Relaxed structures: LiCl

In LiCl, one Cl atom in 24 was replaced by Br or Te. All runs used one cell of 48 atoms, in which the atoms and the lattice relaxed.

Br substituting for Cl in LiCl (P63mc), 1 in 24, relaxed in PBE (GPAW):
{"group": "R3", "cell": {"a": 13.664, "c": 18.914}, "sites": [["Br", "3a", 0, 0, 0.9595], ["Cl", "3a", 0, 0, 0.292], ["Cl", "3a", 0, 0, 0.6258], ["Cl", "9b", 0, 0.1663, 0.4593], ["Cl", "9b", 0.0001, 0.1683, 0.1277], ["Cl", "9b", 0.0001, 0.6663, 0.4596], ["Cl", "9b", 0.0002, 0.501, 0.9595], ["Cl", "9b", 0.0023, 0.501, 0.2922], ["Cl", "9b", 0.1654, 0.4986, 0.4578], ["Cl", "9b", 0.1677, 0.3358, 0.96], ["Li", "3a", 0, 0, 0.1644], ["Li", "3a", 0, 0, 0.4988], ["Li", "3a", 0, 0, 0.8255], ["Li", "9b", 0, 0.5, 0.1652], ["Li", "9b", 0.0008, 0.667, 0.6659], ["Li", "9b", 0.0009, 0.5004, 0.4999], ["Li", "9b", 0.0014, 0.1662, 0.3322], ["Li", "9b", 0.1583, 0.4914, 0.6683], ["Li", "9b", 0.1666, 0.8324, 0.166], ["Li", "9b", 0.1671, 0.0012, 0.6646]]}

Te substituting for Cl in LiCl (P63mc), 1 in 24, spin-polarized, relaxed in PBE (GPAW):
{"group": "R3", "cell": {"a": 13.678, "c": 19.124}, "sites": [["Cl", "3a", 0, 0, 0.2914], ["Cl", "3a", 0, 0, 0.624], ["Cl", "9b", 0.0001, 0.1664, 0.459], ["Cl", "9b", 0.0004, 0.1715, 0.7852], ["Cl", "9b", 0.0007, 0.6654, 0.4598], ["Cl", "9b", 0.0008, 0.5038, 0.9592], ["Cl", "9b", 0.0027, 0.5007, 0.2904], ["Cl", "9b", 0.1627, 0.4953, 0.7992], ["Cl", "9b", 0.1673, 0.3367, 0.9621], ["Li", "3a", 0, 0, 0.1633], ["Li", "3a", 0, 0, 0.4978], ["Li", "3a", 0, 0, 0.8112], ["Li", "9b", 0.0032, 0.6679, 0.6672], ["Li", "9b", 0.0033, 0.1659, 0.3325], ["Li", "9b", 0.005, 0.5023, 0.5028], ["Li", "9b", 0.1465, 0.4782, 0.6766], ["Li", "9b", 0.1657, 0.8302, 0.1672], ["Li", "9b", 0.167, 0.3353, 0.4975], ["Li", "9b", 0.1676, 0.4985, 0.3276], ["Te", "3a", 0, 0, 0.9529]]}
